Relaxed structures: Fe2Ni7

In Fe2Ni7, every Ni atom was replaced by Co, Pd or Pt. Each began in the structure of Fe2Ni7, and the atoms and the lattice relaxed within its symmetry.

Fe2Ni7 (P-31m), spin-polarized, relaxed in PBEsol (VASP):
{"group": "P-31m", "cell": {"a": 4.269, "c": 6.023}, "sites": [["Fe", "2c", "1/3", "2/3", 0], ["Ni", "1a", 0, 0, 0], ["Ni", "6k", 0, 0.3362, 0.3319]]}

Fe2Pd7 (P-31m), held on the lattice of Fe2Ni7, spin-polarized, relaxed in PBEsol (VASP):
{"group": "P-31m", "cell": {"a": 4.269, "c": 6.023}, "sites": [["Fe", "2c", "1/3", "2/3", 0], ["Pd", "1a", 0, 0, 0], ["Pd", "6k", 0, 0.3378, 0.3262]]}
